Relaxed structures: Ba2IrO4

In Ba2IrO4, one O atom in 20 (next to 1 Ir) was replaced by C, Si or Br. All runs used one cell of 35 atoms, in which the atoms and the lattice relaxed.

Ba2IrO4 (I4/mmm), relaxed in HISS:
{"group": "I4/mmm", "cell": {"a": 3.976, "c": 13.299}, "sites": [["Ba", "4e", 0, 0, 0.355], ["Ir", "2a", 0, 0, 0], ["O", "4c", 0, 0.5, 0], ["O", "4e", 0, 0, 0.1527]]}

C substituting for O (next to 1 Ir) in Ba2IrO4 (I4/mmm), 1 in 20, relaxed in r2SCAN:
{"group": "I4", "cell": {"a": 9.02, "c": 13.422}, "sites": [["Ba", "2a", 0, 0, 0.0322], ["Ba", "2a", 0, 0, 0.7507], ["Ba", "8c", 0.1039, 0.3006, 0.5451], ["Ba", "8c", 0.1045, 0.3125, 0.2545], ["C", "2a", 0, 0, 0.2617], ["Ir", "2a", 0, 0, 0.3908], ["Ir", "8c", 0.0995, 0.3, 0.9], ["O", "2a", 0, 0, 0.5534], ["O", "4b", 0, 0.5, 0.4021], ["O", "8c", 0.0953, 0.7981, 0.4134], ["O", "8c", 0.0979, 0.2935, 0.0548], ["O", "8c", 0.1013, 0.8005, 0.8887], ["O", "8c", 0.1023, 0.3069, 0.7453]]}

C substituting for O (next to 1 Ir) in Ba2IrO4 (I4/mmm), 1 in 20, relaxed in PBEsol:
{"group": "I4", "cell": {"a": 8.942, "c": 13.286}, "sites": [["Ba", "2a", 0, 0, 0.0322], ["Ba", "2a", 0, 0, 0.7497], ["Ba", "8c", 0.1022, 0.3103, 0.2542], ["Ba", "8c", 0.105, 0.3001, 0.5461], ["C", "2a", 0, 0, 0.2584], ["Ir", "2a", 0, 0, 0.3908], ["Ir", "8c", 0.0992, 0.2994, 0.9002], ["O", "2a", 0, 0, 0.5554], ["O", "4b", 0, 0.5, 0.4053], ["O", "8c", 0.092, 0.7951, 0.4146], ["O", "8c", 0.0977, 0.2915, 0.0556], ["O", "8c", 0.1011, 0.3085, 0.7449], ["O", "8c", 0.1022, 0.7995, 0.8852]]}

C substituting for O (next to 1 Ir) in Ba2IrO4 (I4/mmm), 1 in 20, relaxed in HISS:
{"group": "I4", "cell": {"a": 8.921, "c": 13.415}, "sites": [["Ba", "2a", 0, 0, 0.0336], ["Ba", "2a", 0, 0, 0.7507], ["Ba", "8c", 0.1025, 0.3004, 0.5455], ["Ba", "8c", 0.1062, 0.314, 0.2533], ["C", "2a", 0, 0, 0.2659], ["Ir", "2a", 0, 0, 0.3915], ["Ir", "8c", 0.0979, 0.3006, 0.9001], ["O", "2a", 0, 0, 0.5508], ["O", "4b", 0, 0.5, 0.4043], ["O", "8c", 0.0971, 0.2948, 0.0554], ["O", "8c", 0.1002, 0.3064, 0.7452], ["O", "8c", 0.101, 0.8015, 0.8911], ["O", "8c", 0.1013, 0.8018, 0.4091]]}

C substituting for O (next to 1 Ir) in Ba2IrO4 (I4/mmm), 1 in 20, relaxed in HSE06:
{"group": "I4", "cell": {"a": 8.97, "c": 13.411}, "sites": [["Ba", "2a", 0, 0, 0.2316], ["Ba", "2a", 0, 0, 0.9506], ["Ba", "8c", 0.1044, 0.3009, 0.7448], ["Ba", "8c", 0.1045, 0.3145, 0.4544], ["C", "2a", 0, 0, 0.4652], ["Ir", "2a", 0, 0, 0.5923], ["Ir", "8c", 0.099, 0.2991, 0.0999], ["O", "2a", 0, 0, 0.7529], ["O", "4b", 0, 0.5, 0.1032], ["O", "8c", 0.0941, 0.7983, 0.6126], ["O", "8c", 0.0978, 0.2923, 0.2547], ["O", "8c", 0.1012, 0.8, 0.0885], ["O", "8c", 0.1019, 0.3068, 0.9453]]}

Si substituting for O (next to 1 Ir) in Ba2IrO4 (I4/mmm), 1 in 20, relaxed in r2SCAN:
{"group": "I4", "cell": {"a": 9.034, "c": 13.703}, "sites": [["Ba", "2a", 0, 0, 0.2161], ["Ba", "2a", 0, 0, 0.9519], ["Ba", "8c", 0.1059, 0.2993, 0.7451], ["Ba", "8c", 0.1099, 0.3236, 0.4543], ["Ir", "2a", 0, 0, 0.5942], ["Ir", "8c", 0.1028, 0.302, 0.101], ["O", "2a", 0, 0, 0.7673], ["O", "4b", 0, 0.5, 0.0999], ["O", "8c", 0.0943, 0.7982, 0.6183], ["O", "8c", 0.0985, 0.2966, 0.2521], ["O", "8c", 0.1013, 0.798, 0.0888], ["O", "8c", 0.1066, 0.3084, 0.9487], ["Si", "2a", 0, 0, 0.4373]]}

Si substituting for O (next to 1 Ir) in Ba2IrO4 (I4/mmm), 1 in 20, relaxed in PBEsol:
{"group": "I4", "cell": {"a": 8.957, "c": 13.546}, "sites": [["Ba", "2a", 0, 0, 0.0154], ["Ba", "2a", 0, 0, 0.7509], ["Ba", "8c", 0.1067, 0.3001, 0.5461], ["Ba", "8c", 0.1083, 0.3219, 0.2538], ["Ir", "2a", 0, 0, 0.3957], ["Ir", "8c", 0.1029, 0.3014, 0.9013], ["O", "2a", 0, 0, 0.5671], ["O", "4b", 0, 0.5, 0.3996], ["O", "8c", 0.0941, 0.7975, 0.4207], ["O", "8c", 0.0981, 0.2954, 0.0532], ["O", "8c", 0.101, 0.7981, 0.8859], ["O", "8c", 0.1061, 0.309, 0.7481], ["Si", "2a", 0, 0, 0.2352]]}

Si substituting for O (next to 1 Ir) in Ba2IrO4 (I4/mmm), 1 in 20, relaxed in HISS:
{"group": "I4", "cell": {"a": 8.952, "c": 13.618}, "sites": [["Ba", "2a", 0, 0, 0.2175], ["Ba", "2a", 0, 0, 0.95], ["Ba", "8c", 0.1048, 0.3006, 0.7449], ["Ba", "8c", 0.1111, 0.3254, 0.4537], ["Ir", "2a", 0, 0, 0.597], ["Ir", "8c", 0.1008, 0.3014, 0.1011], ["O", "2a", 0, 0, 0.7607], ["O", "4b", 0, 0.5, 0.1049], ["O", "8c", 0.0969, 0.2941, 0.2544], ["O", "8c", 0.1007, 0.7996, 0.6157], ["O", "8c", 0.1007, 0.8, 0.0881], ["O", "8c", 0.1054, 0.3097, 0.9475], ["Si", "2a", 0, 0, 0.4436]]}

Si substituting for O (next to 1 Ir) in Ba2IrO4 (I4/mmm), 1 in 20, relaxed in HSE06:
{"group": "I4", "cell": {"a": 8.987, "c": 13.655}, "sites": [["Ba", "2a", 0, 0, 0.016], ["Ba", "2a", 0, 0, 0.7502], ["Ba", "8c", 0.1055, 0.3007, 0.5447], ["Ba", "8c", 0.1101, 0.3255, 0.2544], ["Ir", "2a", 0, 0, 0.3964], ["Ir", "8c", 0.1021, 0.3005, 0.901], ["O", "2a", 0, 0, 0.5639], ["O", "4b", 0, 0.5, 0.4025], ["O", "8c", 0.0977, 0.799, 0.4186], ["O", "8c", 0.0978, 0.2934, 0.0534], ["O", "8c", 0.1004, 0.799, 0.8867], ["O", "8c", 0.1063, 0.3097, 0.7479], ["Si", "2a", 0, 0, 0.2415]]}

Br substituting for O (next to 1 Ir) in Ba2IrO4 (I4/mmm), 1 in 20, relaxed in r2SCAN:
{"group": "I4", "cell": {"a": 9.059, "c": 13.673}, "sites": [["Ba", "2a", 0, 0, 0.0177], ["Ba", "2a", 0, 0, 0.7538], ["Ba", "8c", 0.1101, 0.305, 0.5449], ["Ba", "8c", 0.1101, 0.322, 0.2575], ["Br", "2a", 0, 0, 0.2313], ["Ir", "2a", 0, 0, 0.4151], ["Ir", "8c", 0.1041, 0.3031, 0.9017], ["O", "2a", 0, 0, 0.5609], ["O", "4b", 0, 0.5, 0.4064], ["O", "8c", 0.0732, 0.7884, 0.4033], ["O", "8c", 0.0989, 0.8009, 0.8936], ["O", "8c", 0.1014, 0.3003, 0.0525], ["O", "8c", 0.1062, 0.304, 0.7486]]}

Br substituting for O (next to 1 Ir) in Ba2IrO4 (I4/mmm), 1 in 20, relaxed in PBEsol:
{"group": "I4", "cell": {"a": 8.98, "c": 13.526}, "sites": [["Ba", "2a", 0, 0, 0.217], ["Ba", "2a", 0, 0, 0.9526], ["Ba", "8c", 0.1103, 0.3224, 0.4568], ["Ba", "8c", 0.1125, 0.3058, 0.746], ["Br", "2a", 0, 0, 0.4312], ["Ir", "2a", 0, 0, 0.615], ["Ir", "8c", 0.1051, 0.3036, 0.1013], ["O", "2a", 0, 0, 0.7616], ["O", "4b", 0, 0.5, 0.113], ["O", "8c", 0.066, 0.7857, 0.6035], ["O", "8c", 0.0974, 0.8025, 0.0907], ["O", "8c", 0.1019, 0.2981, 0.2533], ["O", "8c", 0.1072, 0.3069, 0.9476]]}

Br substituting for O (next to 1 Ir) in Ba2IrO4 (I4/mmm), 1 in 20, relaxed in HISS:
{"group": "I4", "cell": {"a": 9.021, "c": 13.594}, "sites": [["Ba", "2a", 0, 0, 0.0176], ["Ba", "2a", 0, 0, 0.7564], ["Ba", "8c", 0.1106, 0.2968, 0.5439], ["Ba", "8c", 0.1128, 0.3177, 0.2572], ["Br", "2a", 0, 0, 0.2316], ["Ir", "2a", 0, 0, 0.4129], ["Ir", "8c", 0.0977, 0.3091, 0.9016], ["O", "2a", 0, 0, 0.5623], ["O", "4b", 0, 0.5, 0.4025], ["O", "8c", 0.068, 0.7826, 0.4023], ["O", "8c", 0.1003, 0.3008, 0.0496], ["O", "8c", 0.1026, 0.3029, 0.7517], ["O", "8c", 0.1098, 0.8016, 0.8972]]}

Br substituting for O (next to 1 Ir) in Ba2IrO4 (I4/mmm), 1 in 20, relaxed in HSE06:
{"group": "I4", "cell": {"a": 9.035, "c": 13.677}, "sites": [["Ba", "2a", 0, 0, 0.0178], ["Ba", "2a", 0, 0, 0.7558], ["Ba", "8c", 0.112, 0.3005, 0.5438], ["Ba", "8c", 0.1131, 0.3201, 0.2582], ["Br", "2a", 0, 0, 0.2321], ["Ir", "2a", 0, 0, 0.4135], ["Ir", "8c", 0.1008, 0.3079, 0.9015], ["O", "2a", 0, 0, 0.5612], ["O", "4b", 0, 0.5, 0.4025], ["O", "8c", 0.0623, 0.7819, 0.4035], ["O", "8c", 0.1014, 0.3012, 0.0498], ["O", "8c", 0.1047, 0.3042, 0.751], ["O", "8c", 0.1051, 0.8038, 0.8958]]}
